Relaxed structures: CdSiN2

In CdSiN2 at 15 GPa, every Cd atom was replaced by Mg, Ca or Zn. Each began in the structure of CdSiN2, and the atoms and the lattice relaxed at 15 GPa within its symmetry.

CdSiN2 (I-42d), at 15 GPa, relaxed in mBEEF (VASP):
{"group": "I-42d", "cell": {"a": 4.715, "c": 7.926}, "sites": [["Cd", "4a", 0, 0, 0], ["N", "8d", 0.1584, 0.75, 0.625], ["Si", "4b", 0, 0, 0.5]]}

MgSiN2 (I-42d), at 15 GPa, relaxed in r2SCAN (our DFT code):
{"group": "I-42d", "cell": {"a": 4.532, "c": 7.658}, "sites": [["Mg", "4a", 0, 0, 0], ["N", "8d", 0.1919, 0.75, 0.625], ["Si", "4b", 0, 0, 0.5]]}

MgSiN2 (I-42d), at 15 GPa, relaxed in PBEsol (Quantum ESPRESSO):
{"group": "I-42d", "cell": {"a": 4.573, "c": 7.522}, "sites": [["Mg", "4a", 0, 0, 0], ["N", "8d", 0.1929, 0.75, 0.625], ["Si", "4b", 0, 0, 0.5]]}

MgSiN2 (I-42d), at 15 GPa, relaxed in mBEEF (VASP):
{"group": "I-42d", "cell": {"a": 4.503, "c": 7.706}, "sites": [["Mg", "4a", 0, 0, 0], ["N", "8d", 0.1917, 0.75, 0.625], ["Si", "4b", 0, 0, 0.5]]}

CaSiN2 (I-42d), at 15 GPa, relaxed in r2SCAN (our DFT code):
{"group": "I-42d", "cell": {"a": 5.171, "c": 6.535}, "sites": [["Ca", "4a", 0, 0, 0], ["N", "8d", 0.1533, 0.75, 0.625], ["Si", "4b", 0, 0, 0.5]]}

CaSiN2 (I-42d), at 15 GPa, relaxed in PBEsol (Quantum ESPRESSO):
{"group": "I-42d", "cell": {"a": 5.176, "c": 6.443}, "sites": [["Ca", "4a", 0, 0, 0], ["N", "8d", 0.1575, 0.75, 0.625], ["Si", "4b", 0, 0, 0.5]]}

CaSiN2 (I-42d), at 15 GPa, relaxed in mBEEF (VASP):
{"group": "I-42d", "cell": {"a": 5.179, "c": 6.586}, "sites": [["Ca", "4a", 0, 0, 0], ["N", "8d", 0.1488, 0.75, 0.625], ["Si", "4b", 0, 0, 0.5]]}

ZnSiN2 (I-42d), at 15 GPa, relaxed in r2SCAN (our DFT code):
{"group": "I-42d", "cell": {"a": 4.351, "c": 8.134}, "sites": [["N", "8d", 0.1969, 0.75, 0.625], ["Si", "4b", 0, 0, 0.5], ["Zn", "4a", 0, 0, 0]]}

ZnSiN2 (I-42d), at 15 GPa, relaxed in PBEsol (Quantum ESPRESSO):
{"group": "I-42d", "cell": {"a": 4.338, "c": 8.166}, "sites": [["N", "8d", 0.1993, 0.75, 0.625], ["Si", "4b", 0, 0, 0.5], ["Zn", "4a", 0, 0, 0]]}

ZnSiN2 (I-42d), at 15 GPa, relaxed in mBEEF (VASP):
{"group": "I-42d", "cell": {"a": 4.356, "c": 8.117}, "sites": [["N", "8d", 0.1953, 0.75, 0.625], ["Si", "4b", 0, 0, 0.5], ["Zn", "4a", 0, 0, 0]]}
